Relaxed structures: Ti3Mo2Si3C8

The amount of Ga in Ti3Mo2Si3C8 was varied, by putting it in place of one Si atom (site 1 of 3) in cells of 48 and 32 atoms. In each cell the atoms and the lattice relaxed.

Ti3Mo2Si3C8 (P3m1), relaxed in HISS:
{"group": "P3m1", "cell": {"a": 3.153, "c": 21.793}, "sites": [["C", "1a", 0, 0, 0.2209], ["C", "1a", 0, 0, 0.467], ["C", "1a", 0, 0, 0.8453], ["C", "1b", "1/3", "2/3", 0.0893], ["C", "1b", "1/3", "2/3", 0.5982], ["C", "1c", "2/3", "1/3", 0.3533], ["C", "1c", "2/3", "1/3", 0.712], ["C", "1c", "2/3", "1/3", 0.9594], ["Mo", "1a", 0, 0, 0.7505], ["Mo", "1c", "2/3", "1/3", 0.2573], ["Si", "1a", 0, 0, 0.3806], ["Si", "1c", "2/3", "1/3", 0.6228], ["Si", "1c", "2/3", "1/3", 0.8739], ["Ti", "1a", 0, 0, 0.1237], ["Ti", "1b", "1/3", "2/3", 0.5019], ["Ti", "1b", "1/3", "2/3", 0.9959]]}

Ga substituting for Si (site 1 of 3) in Ti3Mo2Si3C8 (P3m1), 11.1% Ga, relaxed in r2SCAN:
{"group": "P31m", "cell": {"a": 5.534, "c": 21.879}, "sites": [["C", "1a", 0, 0, 0.3536], ["C", "1a", 0, 0, 0.7129], ["C", "1a", 0, 0, 0.9639], ["C", "2b", "1/3", "2/3", 0.3537], ["C", "2b", "1/3", "2/3", 0.7112], ["C", "2b", "1/3", "2/3", 0.9585], ["C", "3c", 0, 0.3331, 0.4674], ["C", "3c", 0, 0.3335, 0.221], ["C", "3c", 0, 0.3576, 0.8424], ["C", "3c", 0, 0.6656, 0.0898], ["C", "3c", 0, 0.6674, 0.5985], ["Ga", "1a", 0, 0, 0.8717], ["Mo", "1a", 0, 0, 0.2572], ["Mo", "2b", "1/3", "2/3", 0.2573], ["Mo", "3c", 0, 0.3372, 0.7509], ["Si", "1a", 0, 0, 0.6241], ["Si", "2b", "1/3", "2/3", 0.6228], ["Si", "2b", "1/3", "2/3", 0.8735], ["Si", "3c", 0, 0.3333, 0.3811], ["Ti", "3c", 0, 0.3326, 0.1236], ["Ti", "3c", 0, 0.665, 0.9959], ["Ti", "3c", 0, 0.6666, 0.5024]]}

Ga substituting for Si (site 1 of 3) in Ti3Mo2Si3C8 (P3m1), 11.1% Ga, relaxed in PBEsol:
{"group": "P31m", "cell": {"a": 5.503, "c": 21.82}, "sites": [["C", "1a", 0, 0, 0.3529], ["C", "1a", 0, 0, 0.7128], ["C", "1a", 0, 0, 0.9641], ["C", "2b", "1/3", "2/3", 0.353], ["C", "2b", "1/3", "2/3", 0.7112], ["C", "2b", "1/3", "2/3", 0.959], ["C", "3c", 0, 0.3331, 0.4672], ["C", "3c", 0, 0.3336, 0.2207], ["C", "3c", 0, 0.357, 0.8424], ["C", "3c", 0, 0.6659, 0.09], ["C", "3c", 0, 0.6675, 0.5983], ["Ga", "1a", 0, 0, 0.8718], ["Mo", "1a", 0, 0, 0.2571], ["Mo", "2b", "1/3", "2/3", 0.2573], ["Mo", "3c", 0, 0.3369, 0.7511], ["Si", "1a", 0, 0, 0.6237], ["Si", "2b", "1/3", "2/3", 0.6223], ["Si", "2b", "1/3", "2/3", 0.8739], ["Si", "3c", 0, 0.3332, 0.3807], ["Ti", "3c", 0, 0.3327, 0.1238], ["Ti", "3c", 0, 0.6649, 0.9967], ["Ti", "3c", 0, 0.6665, 0.5024]]}

Ga substituting for Si (site 1 of 3) in Ti3Mo2Si3C8 (P3m1), 11.1% Ga, relaxed in HSE06:
{"group": "P31m", "cell": {"a": 5.513, "c": 21.793}, "sites": [["C", "1a", 0, 0, 0.3533], ["C", "1a", 0, 0, 0.7131], ["C", "1a", 0, 0, 0.9643], ["C", "2b", "1/3", "2/3", 0.3534], ["C", "2b", "1/3", "2/3", 0.7117], ["C", "2b", "1/3", "2/3", 0.9588], ["C", "3c", 0, 0.3329, 0.4675], ["C", "3c", 0, 0.3335, 0.2214], ["C", "3c", 0, 0.3586, 0.842], ["C", "3c", 0, 0.6656, 0.09], ["C", "3c", 0, 0.6675, 0.5982], ["Ga", "1a", 0, 0, 0.8712], ["Mo", "1a", 0, 0, 0.2572], ["Mo", "2b", "1/3", "2/3", 0.2573], ["Mo", "3c", 0, 0.3374, 0.7508], ["Si", "1a", 0, 0, 0.6243], ["Si", "2b", "1/3", "2/3", 0.6228], ["Si", "2b", "1/3", "2/3", 0.8734], ["Si", "3c", 0, 0.3332, 0.3809], ["Ti", "3c", 0, 0.3325, 0.1238], ["Ti", "3c", 0, 0.6653, 0.9958], ["Ti", "3c", 0, 0.6665, 0.5023]]}

Ga substituting for Si (site 1 of 3) in Ti3Mo2Si3C8 (P3m1), 11.1% Ga, relaxed in HISS:
{"group": "P31m", "cell": {"a": 5.495, "c": 21.699}, "sites": [["C", "1a", 0, 0, 0.3535], ["C", "1a", 0, 0, 0.7129], ["C", "1a", 0, 0, 0.9639], ["C", "2b", "1/3", "2/3", 0.3536], ["C", "2b", "1/3", "2/3", 0.7121], ["C", "2b", "1/3", "2/3", 0.9586], ["C", "3c", 0, 0.3328, 0.4676], ["C", "3c", 0, 0.3336, 0.2215], ["C", "3c", 0, 0.3583, 0.8419], ["C", "3c", 0, 0.6655, 0.0899], ["C", "3c", 0, 0.6672, 0.5984], ["Ga", "1a", 0, 0, 0.871], ["Mo", "1a", 0, 0, 0.2572], ["Mo", "2b", "1/3", "2/3", 0.2574], ["Mo", "3c", 0, 0.337, 0.7508], ["Si", "1a", 0, 0, 0.6244], ["Si", "2b", "1/3", "2/3", 0.623], ["Si", "2b", "1/3", "2/3", 0.8732], ["Si", "3c", 0, 0.3332, 0.381], ["Ti", "3c", 0, 0.3326, 0.1236], ["Ti", "3c", 0, 0.6655, 0.9954], ["Ti", "3c", 0, 0.6664, 0.5023]]}

Ga substituting for Si (site 1 of 3) in Ti3Mo2Si3C8 (P3m1), 16.7% Ga, relaxed in r2SCAN:
32
Lattice="3.1999 0 0 -1.5999 2.7712 0 0 0 43.8174" pbc="T T T"
C 0 1.847 1.96
Ti 0 0 2.706
C 0 0 4.828
Mo 1.6 0.924 5.622
C 1.6 0.924 7.734
Si 0 0 8.331
C 0 0 10.222
Ti 0 1.847 10.982
C 0 1.847 13.085
Si 1.6 0.924 13.627
C 1.6 0.924 15.556
Mo 0 0 16.402
C 0 0 18.287
Ga 1.6 0.924 19.104
C 1.6 0.924 21.091
Ti 0 1.847 21.845
C 0 1.847 23.915
Ti 0 0 24.646
C 0 0 26.784
Mo 1.6 0.924 27.571
C 1.6 0.924 29.678
Si 0 0 30.28
C 0 0 32.166
Ti 0 1.847 32.929
C 0 1.847 35.036
Si 1.6 0.924 35.569
C 1.6 0.924 37.518
Mo 0 0 38.363
C 0 0 40.442
Si 1.6 0.924 41.073
C 1.6 0.924 42.939
Ti 0 1.847 43.738

Ga substituting for Si (site 1 of 3) in Ti3Mo2Si3C8 (P3m1), 16.7% Ga, relaxed in PBEsol:
32
Lattice="3.1817 0 0 -1.5908 2.7554 0 0 0 43.6979" pbc="T T T"
C 0 1.837 1.958
Ti 0 0 2.701
C 0 0 4.807
Mo 1.591 0.918 5.605
C 1.591 0.918 7.695
Si 0 0 8.297
C 0 0 10.187
Ti 0 1.837 10.949
C 0 1.837 13.041
Si 1.591 0.918 13.578
C 1.591 0.918 15.511
Mo 0 0 16.358
C 0 0 18.242
Ga 1.591 0.918 19.068
C 1.591 0.918 21.047
Ti 0 1.837 21.81
C 0 1.837 23.858
Ti 0 0 24.586
C 0 0 26.707
Mo 1.591 0.918 27.498
C 1.591 0.918 29.584
Si 0 0 30.191
C 0 0 32.075
Ti 0 1.837 32.842
C 0 1.837 34.936
Si 1.591 0.918 35.464
C 1.591 0.918 37.417
Mo 0 0 38.267
C 0 0 40.327
Si 1.591 0.918 40.962
C 1.591 0.918 42.827
Ti 0 1.837 43.632

Ga substituting for Si (site 1 of 3) in Ti3Mo2Si3C8 (P3m1), 16.7% Ga, relaxed in HSE06:
32
Lattice="3.1874 0 0 -1.5937 2.7603 0 0 0 43.6597" pbc="T T T"
C 0 1.84 1.957
Ti 0 0 2.699
C 0 0 4.816
Mo 1.594 0.92 5.602
C 1.594 0.92 7.698
Si 0 0 8.293
C 0 0 10.186
Ti 0 1.84 10.938
C 0 1.84 13.028
Si 1.594 0.92 13.577
C 1.594 0.92 15.502
Mo 0 0 16.337
C 0 0 18.2
Ga 1.594 0.92 19.035
C 1.594 0.92 21.024
Ti 0 1.84 21.769
C 0 1.84 23.836
Ti 0 0 24.564
C 0 0 26.697
Mo 1.594 0.92 27.476
C 1.594 0.92 29.568
Si 0 0 30.167
C 0 0 32.054
Ti 0 1.84 32.811
C 0 1.84 34.906
Si 1.594 0.92 35.444
C 1.594 0.92 37.394
Mo 0 0 38.227
C 0 0 40.292
Si 1.594 0.92 40.921
C 1.594 0.92 42.79
Ti 0 1.84 43.58

Ga substituting for Si (site 1 of 3) in Ti3Mo2Si3C8 (P3m1), 16.7% Ga, relaxed in HISS:
32
Lattice="3.1769 0 0 -1.5884 2.7513 0 0 0 43.4644" pbc="T T T"
C 0 1.834 1.95
Ti 0 0 2.687
C 0 0 4.803
Mo 1.588 0.917 5.582
C 1.588 0.917 7.674
Si 0 0 8.263
C 0 0 10.148
Ti 0 1.834 10.894
C 0 1.834 12.977
Si 1.588 0.917 13.526
C 1.588 0.917 15.441
Mo 0 0 16.273
C 0 0 18.12
Ga 1.588 0.917 18.94
C 1.588 0.917 20.917
Ti 0 1.834 21.655
C 0 1.834 23.72
Ti 0 0 24.443
C 0 0 26.574
Mo 1.588 0.917 27.348
C 1.588 0.917 29.435
Si 0 0 30.029
C 0 0 31.908
Ti 0 1.834 32.658
C 0 1.834 34.75
Si 1.588 0.917 35.285
C 1.588 0.917 37.228
Mo 0 0 38.053
C 0 0 40.114
Si 1.588 0.917 40.737
C 1.588 0.917 42.598
Ti 0 1.834 43.382
